Relaxed structures: LaPd2SbP

Films of LaPd2SbP with (100) faces were cut to different thicknesses. Each has the bulk's composition, and bare surfaces. Indices refer to the conventional cell of the ordered crystal (P4/nmm). The in-plane lattice was held at the bulk's, and all atoms relaxed.

LaPd2SbP (P4/nmm), relaxed in r2SCAN+SOC:
{"group": "P4/nmm", "origin": 2, "cell": {"a": 4.52, "c": 10.044}, "sites": [["La", "2c", 0.25, 0.25, 0.7288], ["P", "2b", 0.25, 0.75, 0.5], ["Pd", "2a", 0.25, 0.75, 0], ["Pd", "2c", 0.25, 0.25, 0.4057], ["Sb", "2c", 0.25, 0.25, 0.1404]]}

The (100) surface of LaPd2SbP (P4/nmm), 4.5 Å film, relaxed in r2SCAN:
10
Lattice="4.5205 0 0 0 10.0447 0 0 0 15.2314" pbc="T T F"
Sb 2.26 8.644 6.193
P 0 4.919 6.3
Pd 2.26 5.908 6.594
La 2.26 2.859 6.859
Pd 0 9.804 6.882
Pd 2.26 0.241 8.349
La 0 7.185 8.372
Pd 0 4.136 8.637
P 2.26 5.126 8.931
Sb 0 1.401 9.038

The (100) surface of LaPd2SbP (P4/nmm), 4.5 Å film, relaxed in PBEsol:
10
Lattice="4.4628 0 0 0 9.9747 0 0 0 15.2314" pbc="T T F"
Sb 2.231 8.561 6.201
P 0 4.887 6.318
Pd 2.231 5.867 6.593
La 2.231 2.831 6.865
Pd 0 9.74 6.881
Pd 2.231 0.235 8.35
La 0 7.143 8.366
Pd 0 4.108 8.639
P 2.231 5.088 8.913
Sb 0 1.413 9.031

The (100) surface of LaPd2SbP (P4/nmm), 4.5 Å film, relaxed in r2SCAN+SOC:
10
Lattice="4.5199 0 0 0 10.0446 0 0 0 15.2314" pbc="T T F"
Sb 2.26 8.642 6.192
P 0 4.917 6.299
Pd 2.26 5.907 6.593
La 2.26 2.861 6.861
Pd 0 9.801 6.885
Pd 2.26 0.244 8.347
La 0 7.184 8.371
Pd 0 4.138 8.639
P 2.26 5.127 8.932
Sb 0 1.402 9.04

The (100) surface of LaPd2SbP (P4/nmm), 6.7 Å film, relaxed in r2SCAN:
15
Lattice="4.5205 0 0 0 10.0447 0 0 0 17.4628" pbc="T T F"
P 0 4.847 6.303
Sb 2.26 8.642 6.299
La 2.26 2.871 6.63
Pd 2.26 5.97 6.602
Pd 0 9.859 6.777
Pd 2.26 0.006 8.731
Sb 0 1.51 8.731
Pd 0 4.251 8.731
P 2.26 5.082 8.731
La 0 7.391 8.731
Pd 0 9.859 10.686
La 2.26 2.871 10.833
Pd 2.26 5.97 10.86
P 0 4.847 11.16
Sb 2.26 8.642 11.164

The (100) surface of LaPd2SbP (P4/nmm), 6.7 Å film, relaxed in PBEsol:
15
Lattice="4.4628 0 0 0 9.9747 0 0 0 17.4628" pbc="T T F"
P 0 4.844 6.344
Sb 2.231 8.566 6.323
Pd 2.231 5.926 6.605
La 2.231 2.842 6.66
Pd 0 9.797 6.802
Sb 0 1.521 8.731
Pd 0 4.206 8.731
P 2.231 5.042 8.731
La 0 7.334 8.731
Pd 2.231 9.966 8.731
Pd 0 9.797 10.661
La 2.231 2.842 10.803
Pd 2.231 5.926 10.857
P 0 4.844 11.119
Sb 2.231 8.566 11.14

The (100) surface of LaPd2SbP (P4/nmm), 6.7 Å film, relaxed in r2SCAN+SOC:
15
Lattice="4.5199 0 0 0 10.0446 0 0 0 17.4628" pbc="T T F"
P 0 4.849 6.302
Sb 2.26 8.641 6.297
La 2.26 2.871 6.631
Pd 2.26 5.968 6.601
Pd 0 9.858 6.78
Pd 2.26 0.006 8.731
Sb 0 1.512 8.731
Pd 0 4.253 8.731
P 2.26 5.084 8.731
La 0 7.39 8.731
Pd 0 9.858 10.683
La 2.26 2.871 10.832
Pd 2.26 5.968 10.862
P 0 4.849 11.161
Sb 2.26 8.641 11.166

The (100) surface of LaPd2SbP (P4/nmm), 8.9 Å film, relaxed in r2SCAN:
20
Lattice="4.5205 0 0 0 10.0447 0 0 0 19.6942" pbc="T T F"
Sb 2.26 8.59 6.156
P 0 4.795 6.34
Pd 2.26 5.911 6.607
La 2.26 2.782 6.709
Pd 0 9.835 6.727
Pd 2.26 0.009 8.453
La 0 7.295 8.546
Pd 0 4.086 8.705
P 2.26 4.992 8.775
Sb 0 1.363 8.887
Sb 2.26 8.681 10.807
P 0 5.052 10.92
Pd 2.26 5.958 10.989
La 2.26 2.749 11.149
Pd 0 10.036 11.242
Pd 2.26 0.21 12.967
La 0 7.263 12.986
Pd 0 4.134 13.087
P 2.26 5.249 13.355
Sb 0 1.455 13.539

The (100) surface of LaPd2SbP (P4/nmm), 8.9 Å film, relaxed in PBEsol:
20
Lattice="4.4628 0 0 0 9.9747 0 0 0 19.6942" pbc="T T F"
Sb 2.231 8.498 6.19
P 0 4.781 6.394
Pd 2.231 5.852 6.629
Pd 0 9.772 6.748
La 2.231 2.739 6.751
Pd 2.231 9.96 8.47
La 0 7.246 8.585
Pd 0 4.036 8.725
P 2.231 4.948 8.789
Sb 0 1.355 8.898
Sb 2.231 8.62 10.797
P 0 5.026 10.905
Pd 2.231 5.939 10.969
La 2.231 2.729 11.109
Pd 0 0.015 11.224
Pd 2.231 0.203 12.947
La 0 7.236 12.944
Pd 0 4.122 13.065
P 2.231 5.193 13.3
Sb 0 1.477 13.504

The (100) surface of LaPd2SbP (P4/nmm), 8.9 Å film, relaxed in r2SCAN+SOC:
20
Lattice="4.5199 0 0 0 10.0446 0 0 0 19.6942" pbc="T T F"
Sb 2.26 8.586 6.154
P 0 4.794 6.339
Pd 2.26 5.908 6.605
La 2.26 2.779 6.711
Pd 0 9.832 6.729
Pd 2.26 0.008 8.45
La 0 7.295 8.545
Pd 0 4.087 8.706
P 2.26 4.991 8.774
Sb 0 1.364 8.889
Sb 2.26 8.681 10.805
P 0 5.054 10.921
Pd 2.26 5.957 10.988
La 2.26 2.749 11.149
Pd 0 10.036 11.244
Pd 2.26 0.212 12.965
La 0 7.265 12.984
Pd 0 4.137 13.089
P 2.26 5.251 13.355
Sb 0 1.458 13.54
